Computed properties of ScGa2Sb3As6 (P3m1)

ScGa2Sb3As6 was modelled from InGa2Al3As6 (P3m1; itself made from AlAs by substitution) by replacing Al by Sb, then replacing In by Sc.

We optimised the atoms and lattice with plane-wave r2SCAN+D3(BJ) in VASP, keeping the symmetry. We then ran the hybrid HSE06+D3(BJ) (VASP) on the result. For comparison we relaxed it with rev-vdW-DF2 (VASP).

Computing times, on virtual CPUs of a shared Intel Xeon server
Method | k-points | One run
r2SCAN+D3(BJ) (VASP) | 9×9×2 | 2.5 min on 6 CPUs
rev-vdW-DF2 (VASP) | 9×9×2 | 2.7 min on 8 CPUs
r2SCAN-L (VASP) | 9×9×2 | 11 min on 2 CPUs
HSE06+D3(BJ) (VASP) | 8×8×2 | 31 min on 16 CPUs
One run is the wall time to compute the 12-atom cell from scratch, at fixed geometry with those k-points, plus any analysis of its bands, orbitals and charges, which differs between methods. HSE06+D3(BJ) (VASP) takes its exact exchange from every second k-point along each axis.

A machine-learned potential finds that this structure, once disturbed, distorts and gains at least 111 meV per atom. HSE06+D3(BJ) tends to make a metal's bands too wide and its moments too large, so a GGA is often nearer to measurement. The density of states is a broadened average over interpolated bands, and can be 20% or more from the value at the Fermi level itself.

Property | Method and value
Formation energy (eV/atom) | r2SCAN+D3(BJ) gives −0.145, rev-vdW-DF2 gives −0.077
Volume per atom (Å³) | r2SCAN+D3(BJ) gives 28.51, rev-vdW-DF2 gives 28.96
Density of states within 0.4 eV of E_F (states/eV per atom) | r2SCAN+D3(BJ) gives 0.33, HSE06+D3(BJ) gives 0.27, rev-vdW-DF2 gives 0.36

It has no band gap in r2SCAN+D3(BJ). It has none in HSE06+D3(BJ) either.

data_ScGa2Sb3As6
_symmetry_space_group_name_H-M 'P3m1'
_symmetry_Int_Tables_number 156
_cell_length_a 3.986
_cell_length_b 3.986
_cell_length_c 24.864
_cell_angle_alpha 90
_cell_angle_beta 90
_cell_angle_gamma 120
loop_
_atom_site_label
_atom_site_fract_x
_atom_site_fract_y
_atom_site_fract_z
Sb1 0.3333 0.6667 0.3027
Sb2 0.6667 0.3333 0.5081
Sb3 0.3333 0.6667 0.7038
Ga1 0.6667 0.3333 0.1432
Ga2 0.6667 0.3333 0.8579
As1 0.3333 0.6667 0.1111
As2 0.6667 0.3333 0.2458
As3 0.3333 0.6667 0.4502
As4 0.6667 0.3333 0.6454
As5 0.3333 0.6667 0.8255
As6 0.6667 0.3333 0.9573
Sc1 0.3333 0.6667 0.001